Relaxed structures: HfNb3WC5

In HfNb3WC5, one W atom in 4 was replaced by Ti or Zr. All runs used one cell of 40 atoms, in which the atoms and the lattice relaxed.

Ti substituting for W in HfNb3WC5 (R3m), 1 in 4, relaxed in r2SCAN:
{"group": "R3m", "cell": {"a": 6.348, "c": 38.786}, "sites": [["C", "3a", 0, 0, 0.0999], ["C", "3a", 0, 0, 0.3015], ["C", "3a", 0, 0, 0.4975], ["C", "3a", 0, 0, 0.7027], ["C", "3a", 0, 0, 0.9014], ["C", "9b", 0.0003, 0.5002, 0.0969], ["C", "9b", 0.0007, 0.5003, 0.4978], ["C", "9b", 0.0019, 0.5009, 0.3018], ["C", "9b", 0.167, 0.3339, 0.2347], ["C", "9b", 0.1671, 0.3342, 0.0345], ["Hf", "3a", 0, 0, 0.2], ["Hf", "9b", 0.1671, 0.3342, 0.5331], ["Nb", "3a", 0, 0, 0.0003], ["Nb", "3a", 0, 0, 0.6016], ["Nb", "3a", 0, 0, 0.7964], ["Nb", "9b", 0.0021, 0.5011, 0.0007], ["Nb", "9b", 0.0044, 0.5022, 0.7977], ["Nb", "9b", 0.1667, 0.3334, 0.9351], ["Ti", "3a", 0, 0, 0.4006], ["W", "9b", 0.1779, 0.3558, 0.7338]]}

Ti substituting for W in HfNb3WC5 (R3m), 1 in 4, relaxed in PBEsol:
{"group": "R3m", "cell": {"a": 6.302, "c": 38.547}, "sites": [["C", "3a", 0, 0, 0.0984], ["C", "3a", 0, 0, 0.2973], ["C", "3a", 0, 0, 0.5026], ["C", "3a", 0, 0, 0.6986], ["C", "3a", 0, 0, 0.9005], ["C", "9b", 0.0005, 0.5002, 0.0985], ["C", "9b", 0.0021, 0.501, 0.2988], ["C", "9b", 0.1668, 0.3335, 0.2363], ["C", "9b", 0.1671, 0.3342, 0.8356], ["C", "9b", 0.1674, 0.3348, 0.0316], ["Hf", "3a", 0, 0, 0.8001], ["Hf", "9b", 0.0007, 0.5003, 0.8002], ["Nb", "3a", 0, 0, 0.2031], ["Nb", "3a", 0, 0, 0.3984], ["Nb", "3a", 0, 0, 0.9994], ["Nb", "9b", 0.0002, 0.5001, 0.3983], ["Nb", "9b", 0.1681, 0.3361, 0.3324], ["Nb", "9b", 0.1681, 0.3362, 0.5356], ["Ti", "3a", 0, 0, 0.5998], ["W", "9b", 0.0183, 0.5091, 0.5998]]}

Ti substituting for W in HfNb3WC5 (R3m), 1 in 4, relaxed in HSE06:
{"group": "R3m", "cell": {"a": 6.318, "c": 38.58}, "sites": [["C", "3a", 0, 0, 0.0028], ["C", "3a", 0, 0, 0.1984], ["C", "3a", 0, 0, 0.3999], ["C", "3a", 0, 0, 0.5984], ["C", "3a", 0, 0, 0.7973], ["C", "9b", 0.0007, 0.5003, 0.5984], ["C", "9b", 0.0012, 0.5006, 0.799], ["C", "9b", 0.167, 0.3339, 0.3358], ["C", "9b", 0.1674, 0.3349, 0.7365], ["C", "9b", 0.1676, 0.3352, 0.5315], ["Hf", "3a", 0, 0, 0.2999], ["Hf", "9b", 0.0009, 0.5004, 0.3001], ["Nb", "3a", 0, 0, 0.4998], ["Nb", "3a", 0, 0, 0.704], ["Nb", "3a", 0, 0, 0.8982], ["Nb", "9b", 0.1668, 0.3335, 0.2312], ["Nb", "9b", 0.1672, 0.3344, 0.8328], ["Nb", "9b", 0.1692, 0.3383, 0.036], ["Ti", "3a", 0, 0, 0.0994], ["W", "9b", 0.0232, 0.5116, 0.0993]]}

Zr substituting for W in HfNb3WC5 (R3m), 1 in 4, relaxed in r2SCAN:
{"group": "R3m", "cell": {"a": 6.372, "c": 38.964}, "sites": [["C", "3a", 0, 0, 0.0966], ["C", "3a", 0, 0, 0.3015], ["C", "3a", 0, 0, 0.4985], ["C", "3a", 0, 0, 0.6996], ["C", "3a", 0, 0, 0.9012], ["C", "9b", 0, 0.5, 0.9013], ["C", "9b", 0.0113, 0.5057, 0.701], ["C", "9b", 0.1674, 0.3348, 0.6344], ["C", "9b", 0.1678, 0.3355, 0.8315], ["C", "9b", 0.1681, 0.3361, 0.4326], ["Hf", "3a", 0, 0, 0.1998], ["Hf", "9b", 0.1668, 0.3336, 0.5334], ["Nb", "3a", 0, 0, 0.0014], ["Nb", "3a", 0, 0, 0.6013], ["Nb", "3a", 0, 0, 0.7985], ["Nb", "9b", 0.0023, 0.5011, 0.6017], ["Nb", "9b", 0.1678, 0.3356, 0.1312], ["Nb", "9b", 0.1698, 0.3397, 0.3326], ["W", "9b", 0.0253, 0.5126, 0.4011], ["Zr", "3a", 0, 0, 0.399]]}

Zr substituting for W in HfNb3WC5 (R3m), 1 in 4, relaxed in PBEsol:
{"group": "R3m", "cell": {"a": 6.325, "c": 38.722}, "sites": [["C", "3a", 0, 0, 0.0016], ["C", "3a", 0, 0, 0.1985], ["C", "3a", 0, 0, 0.4036], ["C", "3a", 0, 0, 0.5986], ["C", "3a", 0, 0, 0.8004], ["C", "9b", 0.0012, 0.5006, 0.1989], ["C", "9b", 0.0021, 0.501, 0.0019], ["C", "9b", 0.004, 0.502, 0.4007], ["C", "9b", 0.1667, 0.3335, 0.9318], ["C", "9b", 0.1723, 0.3446, 0.1324], ["Hf", "3a", 0, 0, 0.3002], ["Hf", "9b", 0.0002, 0.5001, 0.3], ["Nb", "3a", 0, 0, 0.4992], ["Nb", "3a", 0, 0, 0.7014], ["Nb", "3a", 0, 0, 0.8985], ["Nb", "9b", 0.002, 0.501, 0.7019], ["Nb", "9b", 0.0053, 0.5026, 0.5002], ["Nb", "9b", 0.1675, 0.335, 0.2318], ["W", "9b", 0.1775, 0.355, 0.4328], ["Zr", "3a", 0, 0, 0.1006]]}

Zr substituting for W in HfNb3WC5 (R3m), 1 in 4, relaxed in HSE06:
{"group": "R3m", "cell": {"a": 6.341, "c": 38.765}, "sites": [["C", "3a", 0, 0, 0.0985], ["C", "3a", 0, 0, 0.3006], ["C", "3a", 0, 0, 0.5018], ["C", "3a", 0, 0, 0.6984], ["C", "3a", 0, 0, 0.9036], ["C", "9b", 0.0015, 0.5008, 0.6988], ["C", "9b", 0.0018, 0.5009, 0.9007], ["C", "9b", 0.0022, 0.5011, 0.5021], ["C", "9b", 0.1667, 0.3334, 0.4317], ["C", "9b", 0.1722, 0.3445, 0.6325], ["Hf", "3a", 0, 0, 0.8002], ["Hf", "9b", 0.0003, 0.5002, 0.7998], ["Nb", "3a", 0, 0, 0.2016], ["Nb", "3a", 0, 0, 0.3984], ["Nb", "3a", 0, 0, 0.9987], ["Nb", "9b", 0.0024, 0.5012, 0.2025], ["Nb", "9b", 0.0058, 0.5029, 0.0008], ["Nb", "9b", 0.1677, 0.3354, 0.7315], ["W", "9b", 0.1795, 0.3591, 0.9321], ["Zr", "3a", 0, 0, 0.6011]]}
